Relaxed structures: CdSnO2

In CdSnO2, every Cd atom was replaced by Mg, Cu, Zn or Ge. Each began in the structure of CdSnO2, and the atoms and the lattice relaxed within its symmetry.

CuSnO2 (P4mm), relaxed in r2SCAN+rVV10 (VASP):
{"group": "P4mm", "cell": {"a": 3.788, "c": 4.407}, "sites": [["Cu", "1b", 0.5, 0.5, 0.8717], ["O", "2c", 0, 0.5, 0.9536], ["Sn", "1a", 0, 0, 0.2212]]}

GeSnO2 (P4mm), held on the lattice of CdSnO2, relaxed in r2SCAN+rVV10 (VASP):
{"group": "P4mm", "cell": {"a": 3.884, "c": 4.411}, "sites": [["Ge", "1b", 0.5, 0.5, 0.7798], ["O", "2c", 0, 0.5, 0.9881], ["Sn", "1a", 0, 0, 0.2439]]}
